Relaxed structures: Na3V6N11

Biaxial strain was applied to Na3V6N11 in the (100) plane. Positive strain is tensile. Indices refer to the conventional cell of the ordered crystal (P4bm). The atoms and the rest of the lattice relaxed, so that the only stress is the imposed one.

Na3V6N11 (P4bm), relaxed in r2SCAN:
{"group": "P4bm", "cell": {"a": 10.441, "c": 5.097}, "sites": [["N", "2b", 0, 0.5, 0.0938], ["N", "4c", 0.1427, 0.6427, 0.6943], ["N", "8d", 0.0725, 0.7684, 0.1864], ["N", "8d", 0.0838, 0.1766, 0.6278], ["Na", "2a", 0, 0, 0.9889], ["Na", "4c", 0.1772, 0.3228, 0.9991], ["V", "4c", 0.1191, 0.6191, 0.0531], ["V", "8d", 0.0744, 0.7881, 0.534]]}

Na3V6N11 (P4bm), +1.2% biaxial strain in the (100) plane, relaxed in r2SCAN:
{"group": "Pba2", "cell": {"a": 10.336, "b": 10.567, "c": 5.158}, "sites": [["N", "2b", 0, 0.5, 0.0888], ["N", "4c", 0.0722, 0.7658, 0.1909], ["N", "4c", 0.0804, 0.1701, 0.6295], ["N", "4c", 0.1441, 0.6457, 0.6987], ["N", "4c", 0.1831, 0.9151, 0.6229], ["N", "4c", 0.2307, 0.0734, 0.1898], ["Na", "2a", 0, 0, 0.9885], ["Na", "4c", 0.1755, 0.3215, 0.992], ["V", "4c", 0.0774, 0.7893, 0.5341], ["V", "4c", 0.1195, 0.6193, 0.0537], ["V", "4c", 0.2127, 0.0733, 0.5341]]}

Na3V6N11 (P4bm), +1.2% biaxial strain in the (100) plane, relaxed in PBEsol:
{"group": "Pba2", "cell": {"a": 10.342, "b": 10.567, "c": 5.126}, "sites": [["N", "2b", 0, 0.5, 0.089], ["N", "4c", 0.0721, 0.766, 0.1901], ["N", "4c", 0.0813, 0.1706, 0.6278], ["N", "4c", 0.1434, 0.645, 0.6981], ["N", "4c", 0.1819, 0.9148, 0.6225], ["N", "4c", 0.2307, 0.0728, 0.189], ["Na", "2a", 0, 0, 0.9913], ["Na", "4c", 0.1757, 0.3224, 0.9928], ["V", "4c", 0.0772, 0.7887, 0.535], ["V", "4c", 0.1195, 0.6192, 0.0538], ["V", "4c", 0.2131, 0.0734, 0.5349]]}

Na3V6N11 (P4bm), +2.4% biaxial strain in the (100) plane, relaxed in r2SCAN:
{"group": "Pba2", "cell": {"a": 10.229, "b": 10.692, "c": 5.219}, "sites": [["N", "2b", 0, 0.5, 0.0841], ["N", "4c", 0.0719, 0.7631, 0.1955], ["N", "4c", 0.0773, 0.1645, 0.6304], ["N", "4c", 0.1456, 0.6487, 0.7032], ["N", "4c", 0.1887, 0.9144, 0.6179], ["N", "4c", 0.2298, 0.0742, 0.1932], ["Na", "2a", 0, 0, 0.9893], ["Na", "4c", 0.1737, 0.3199, 0.9845], ["V", "4c", 0.0802, 0.7903, 0.5342], ["V", "4c", 0.12, 0.6195, 0.0544], ["V", "4c", 0.2135, 0.0724, 0.5342]]}

Na3V6N11 (P4bm), +2.4% biaxial strain in the (100) plane, relaxed in PBEsol:
{"group": "Pba2", "cell": {"a": 10.236, "b": 10.693, "c": 5.186}, "sites": [["N", "2b", 0, 0.5, 0.0844], ["N", "4c", 0.0718, 0.7633, 0.1947], ["N", "4c", 0.0783, 0.165, 0.6285], ["N", "4c", 0.145, 0.6481, 0.7028], ["N", "4c", 0.1874, 0.9141, 0.6175], ["N", "4c", 0.2299, 0.0736, 0.1925], ["Na", "2a", 0, 0, 0.9916], ["Na", "4c", 0.1742, 0.3211, 0.9857], ["V", "4c", 0.08, 0.7897, 0.5351], ["V", "4c", 0.1199, 0.6194, 0.0545], ["V", "4c", 0.2139, 0.0725, 0.535]]}

Na3V6N11 (P4bm), +3.6% biaxial strain in the (100) plane, relaxed in r2SCAN:
{"group": "Pba2", "cell": {"a": 10.124, "b": 10.817, "c": 5.28}, "sites": [["N", "2b", 0, 0.5, 0.08], ["N", "4c", 0.0718, 0.7603, 0.2002], ["N", "4c", 0.0749, 0.1603, 0.6301], ["N", "4c", 0.147, 0.6514, 0.7074], ["N", "4c", 0.1929, 0.9143, 0.6138], ["N", "4c", 0.2289, 0.0744, 0.1965], ["Na", "2a", 0, 0, 0.9896], ["Na", "4c", 0.1727, 0.319, 0.9777], ["V", "4c", 0.0826, 0.791, 0.5344], ["V", "4c", 0.1206, 0.6195, 0.0553], ["V", "4c", 0.2143, 0.0717, 0.5342]]}

Na3V6N11 (P4bm), +3.6% biaxial strain in the (100) plane, relaxed in PBEsol:
{"group": "Pba2", "cell": {"a": 10.132, "b": 10.818, "c": 5.247}, "sites": [["N", "2b", 0, 0.5, 0.0801], ["N", "4c", 0.0718, 0.7604, 0.1995], ["N", "4c", 0.0759, 0.1609, 0.628], ["N", "4c", 0.1466, 0.6508, 0.7072], ["N", "4c", 0.1914, 0.914, 0.6133], ["N", "4c", 0.2291, 0.0738, 0.1958], ["Na", "2a", 0, 0, 0.9916], ["Na", "4c", 0.1733, 0.3204, 0.9791], ["V", "4c", 0.0825, 0.7904, 0.5352], ["V", "4c", 0.1205, 0.6195, 0.0552], ["V", "4c", 0.2146, 0.0718, 0.535]]}

Na3V6N11 (P4bm), +3.6% biaxial strain in the (100) plane, other dimensions held, relaxed in r2SCAN:
{"group": "Pba2", "cell": {"a": 10.442, "b": 10.817, "c": 5.28}, "sites": [["N", "2b", 0, 0.5, 0.0739], ["N", "4c", 0.0729, 0.76, 0.2032], ["N", "4c", 0.0765, 0.1679, 0.6241], ["N", "4c", 0.1514, 0.6534, 0.7117], ["N", "4c", 0.1816, 0.9191, 0.617], ["N", "4c", 0.2342, 0.0741, 0.2011], ["Na", "2a", 0, 0, 0.9844], ["Na", "4c", 0.1743, 0.3211, 0.9661], ["V", "4c", 0.0807, 0.7905, 0.5371], ["V", "4c", 0.1197, 0.6192, 0.0577], ["V", "4c", 0.2118, 0.0756, 0.5371]]}

Na3V6N11 (P4bm), +3.6% biaxial strain in the (100) plane, other dimensions held, relaxed in PBEsol:
{"group": "Pba2", "cell": {"a": 10.442, "b": 10.818, "c": 5.247}, "sites": [["N", "2b", 0, 0.5, 0.074], ["N", "4c", 0.0728, 0.7601, 0.2028], ["N", "4c", 0.0773, 0.1678, 0.6223], ["N", "4c", 0.151, 0.653, 0.7119], ["N", "4c", 0.1807, 0.9187, 0.6159], ["N", "4c", 0.2343, 0.0736, 0.2007], ["Na", "2a", 0, 0, 0.9879], ["Na", "4c", 0.1743, 0.3219, 0.9659], ["V", "4c", 0.0807, 0.79, 0.538], ["V", "4c", 0.1197, 0.6191, 0.0577], ["V", "4c", 0.2122, 0.0757, 0.5381]]}
